Relaxed structures: SnGe3Se4

In SnGe3Se4, every Se atom was replaced by O, S or Te. Each began in the structure of SnGe3Se4, and the atoms and the lattice relaxed within its symmetry.

SnGe3O4 (Cmmm), unstable to distortion according to a learned potential, relaxed in PBE (VASP):
{"group": "Cmmm", "cell": {"a": 6.901, "b": 9.717, "c": 3.421}, "sites": [["Ge", "2c", 0, 0.5, 0.5], ["Ge", "4e", 0.25, 0.25, 0], ["O", "4g", 0.2372, 0.5, 0], ["O", "4j", 0, 0.2559, 0.5], ["Sn", "2d", 0, 0, 0.5]]}

SnGe3Te4 (Cmmm), unstable to distortion according to a learned potential, relaxed in PBE (VASP):
{"group": "Cmmm", "cell": {"a": 8.651, "b": 12.228, "c": 4.318}, "sites": [["Ge", "2c", 0, 0.5, 0.5], ["Ge", "4e", 0.25, 0.25, 0], ["Sn", "2d", 0, 0, 0.5], ["Te", "4g", 0.2379, 0.5, 0], ["Te", "4j", 0, 0.2559, 0.5]]}

SnGe3S4 (Cmmm), held on the lattice of SnGe3Se4, relaxed in PBE (VASP):
{"group": "Cmmm", "cell": {"a": 8.168, "b": 11.532, "c": 4.072}, "sites": [["Ge", "2c", 0, 0.5, 0.5], ["Ge", "4e", 0.25, 0.25, 0], ["S", "4g", 0.2386, 0.5, 0], ["S", "4j", 0, 0.2557, 0.5], ["Sn", "2d", 0, 0, 0.5]]}
